Relaxed structures: Zn2SSe

Biaxial strain was applied to Zn2SSe in the (0001) plane. Positive strain is tensile. The atoms and the rest of the lattice relaxed, so that the only stress is the imposed one.

Zn2SSe (P3m1), -1.5% biaxial strain in the (0001) plane, relaxed in PBEsol (VASP):
{"group": "P3m1", "cell": {"a": 3.826, "c": 25.708}, "sites": [["S", "1a", 0, 0, 0.2174], ["S", "1a", 0, 0, 0.7173], ["S", "1b", "1/3", "2/3", 0.9674], ["S", "1c", "2/3", "1/3", 0.5973], ["Se", "1b", "1/3", "2/3", 0.4715], ["Se", "1c", "2/3", "1/3", 0.0912], ["Se", "1c", "2/3", "1/3", 0.3412], ["Se", "1c", "2/3", "1/3", 0.8412], ["Zn", "1a", 0, 0, 0.1273], ["Zn", "1a", 0, 0, 0.6268], ["Zn", "1b", "1/3", "2/3", 0.3771], ["Zn", "1b", "1/3", "2/3", 0.8774], ["Zn", "1c", "2/3", "1/3", 0.2465], ["Zn", "1c", "2/3", "1/3", 0.5075], ["Zn", "1c", "2/3", "1/3", 0.7465], ["Zn", "1c", "2/3", "1/3", 0.9965]]}

Zn2SSe (P3m1), -3% biaxial strain in the (0001) plane, relaxed in PBEsol (VASP):
{"group": "P3m1", "cell": {"a": 3.768, "c": 25.964}, "sites": [["S", "1a", 0, 0, 0.2168], ["S", "1a", 0, 0, 0.7167], ["S", "1b", "1/3", "2/3", 0.9668], ["S", "1c", "2/3", "1/3", 0.5968], ["Se", "1b", "1/3", "2/3", 0.4709], ["Se", "1c", "2/3", "1/3", 0.0906], ["Se", "1c", "2/3", "1/3", 0.3406], ["Se", "1c", "2/3", "1/3", 0.8406], ["Zn", "1a", 0, 0, 0.1279], ["Zn", "1a", 0, 0, 0.6274], ["Zn", "1b", "1/3", "2/3", 0.3778], ["Zn", "1b", "1/3", "2/3", 0.8779], ["Zn", "1c", "2/3", "1/3", 0.2471], ["Zn", "1c", "2/3", "1/3", 0.5081], ["Zn", "1c", "2/3", "1/3", 0.7471], ["Zn", "1c", "2/3", "1/3", 0.997]]}

Zn2SSe (P3m1), -4.5% biaxial strain in the (0001) plane, relaxed in PBEsol (VASP):
{"group": "P3m1", "cell": {"a": 3.71, "c": 26.228}, "sites": [["S", "1a", 0, 0, 0.2161], ["S", "1a", 0, 0, 0.7161], ["S", "1b", "1/3", "2/3", 0.9661], ["S", "1c", "2/3", "1/3", 0.5962], ["Se", "1b", "1/3", "2/3", 0.4703], ["Se", "1c", "2/3", "1/3", 0.0899], ["Se", "1c", "2/3", "1/3", 0.34], ["Se", "1c", "2/3", "1/3", 0.8399], ["Zn", "1a", 0, 0, 0.1286], ["Zn", "1a", 0, 0, 0.628], ["Zn", "1b", "1/3", "2/3", 0.3784], ["Zn", "1b", "1/3", "2/3", 0.8786], ["Zn", "1c", "2/3", "1/3", 0.2477], ["Zn", "1c", "2/3", "1/3", 0.5088], ["Zn", "1c", "2/3", "1/3", 0.7477], ["Zn", "1c", "2/3", "1/3", 0.9977]]}

Zn2SSe (P3m1), -4.5% biaxial strain in the (0001) plane, other dimensions held, relaxed in PBEsol (VASP):
{"group": "P3m1", "cell": {"a": 3.71, "c": 25.462}, "sites": [["S", "1a", 0, 0, 0.2169], ["S", "1a", 0, 0, 0.7168], ["S", "1b", "1/3", "2/3", 0.9668], ["S", "1c", "2/3", "1/3", 0.5969], ["Se", "1b", "1/3", "2/3", 0.4708], ["Se", "1c", "2/3", "1/3", 0.0904], ["Se", "1c", "2/3", "1/3", 0.3404], ["Se", "1c", "2/3", "1/3", 0.8404], ["Zn", "1a", 0, 0, 0.1281], ["Zn", "1a", 0, 0, 0.6274], ["Zn", "1b", "1/3", "2/3", 0.3778], ["Zn", "1b", "1/3", "2/3", 0.8781], ["Zn", "1c", "2/3", "1/3", 0.247], ["Zn", "1c", "2/3", "1/3", 0.5084], ["Zn", "1c", "2/3", "1/3", 0.747], ["Zn", "1c", "2/3", "1/3", 0.997]]}
